Relaxed structures: Sc3S

A uniaxial stress strained Sc3S along [010]. Positive strain is tensile. The atoms and the rest of the lattice relaxed, so that the only stress is the imposed one.

Sc3S (Cmcm), relaxed in r2SCAN (VASP):
{"group": "Cmcm", "cell": {"a": 3.526, "b": 10.957, "c": 8.316}, "sites": [["S", "4c", 0, 0.2442, 0.25], ["Sc", "4c", 0, 0.0719, 0.75], ["Sc", "8f", 0, 0.3596, 0.5502]]}

Sc3S (Cmcm), relaxed in PBEsol (VASP):
{"group": "Cmcm", "cell": {"a": 3.482, "b": 10.848, "c": 8.16}, "sites": [["S", "4c", 0, 0.2459, 0.25], ["Sc", "4c", 0, 0.0713, 0.75], ["Sc", "8f", 0, 0.3602, 0.5508]]}

Sc3S (Cmcm), -3% uniaxial strain along [010], relaxed in r2SCAN (VASP):
{"group": "Cmcm", "cell": {"a": 3.542, "b": 10.628, "c": 8.39}, "sites": [["S", "4c", 0, 0.2398, 0.25], ["Sc", "4c", 0, 0.0701, 0.75], ["Sc", "8f", 0, 0.3602, 0.5481]]}

Sc3S (Cmcm), -3% uniaxial strain along [010], relaxed in PBEsol (VASP):
{"group": "Cmcm", "cell": {"a": 3.498, "b": 10.522, "c": 8.241}, "sites": [["S", "4c", 0, 0.2413, 0.25], ["Sc", "4c", 0, 0.0693, 0.75], ["Sc", "8f", 0, 0.3608, 0.5484]]}

Sc3S (Cmcm), -1.5% uniaxial strain along [010], relaxed in r2SCAN (VASP):
{"group": "Cmcm", "cell": {"a": 3.534, "b": 10.792, "c": 8.351}, "sites": [["S", "4c", 0, 0.242, 0.25], ["Sc", "4c", 0, 0.0711, 0.75], ["Sc", "8f", 0, 0.36, 0.5491]]}

Sc3S (Cmcm), -1.5% uniaxial strain along [010], relaxed in PBEsol (VASP):
{"group": "Cmcm", "cell": {"a": 3.49, "b": 10.685, "c": 8.199}, "sites": [["S", "4c", 0, 0.2436, 0.25], ["Sc", "4c", 0, 0.0703, 0.75], ["Sc", "8f", 0, 0.3605, 0.5495]]}

Sc3S (Cmcm), +1.5% uniaxial strain along [010], relaxed in r2SCAN (VASP):
{"group": "Cmcm", "cell": {"a": 3.518, "b": 11.121, "c": 8.284}, "sites": [["S", "4c", 0, 0.2461, 0.25], ["Sc", "4c", 0, 0.0729, 0.75], ["Sc", "8f", 0, 0.3593, 0.5512]]}

Sc3S (Cmcm), +1.5% uniaxial strain along [010], relaxed in PBEsol (VASP):
{"group": "Cmcm", "cell": {"a": 3.473, "b": 11.01, "c": 8.121}, "sites": [["S", "4c", 0, 0.2482, 0.25], ["Sc", "4c", 0, 0.0722, 0.75], ["Sc", "8f", 0, 0.3598, 0.5522]]}

Sc3S (Cmcm), +3% uniaxial strain along [010], relaxed in r2SCAN (VASP):
{"group": "Cmcm", "cell": {"a": 3.509, "b": 11.285, "c": 8.255}, "sites": [["S", "4c", 0, 0.248, 0.25], ["Sc", "4c", 0, 0.0735, 0.75], ["Sc", "8f", 0, 0.3589, 0.5522]]}

Sc3S (Cmcm), +3% uniaxial strain along [010], relaxed in PBEsol (VASP):
{"group": "Cmcm", "cell": {"a": 3.464, "b": 11.173, "c": 8.082}, "sites": [["S", "4c", 0, 0.2505, 0.25], ["Sc", "4c", 0, 0.0731, 0.75], ["Sc", "8f", 0, 0.3594, 0.5538]]}

Sc3S (Cmcm), +3% uniaxial strain along [010], other dimensions held, relaxed in r2SCAN (VASP):
{"group": "Cmcm", "cell": {"a": 3.526, "b": 11.285, "c": 8.315}, "sites": [["S", "4c", 0, 0.2475, 0.25], ["Sc", "4c", 0, 0.0741, 0.75], ["Sc", "8f", 0, 0.3587, 0.5522]]}

Sc3S (Cmcm), +3% uniaxial strain along [010], other dimensions held, relaxed in PBEsol (VASP):
{"group": "Cmcm", "cell": {"a": 3.482, "b": 11.173, "c": 8.16}, "sites": [["S", "4c", 0, 0.2498, 0.25], ["Sc", "4c", 0, 0.0735, 0.75], ["Sc", "8f", 0, 0.3592, 0.5534]]}
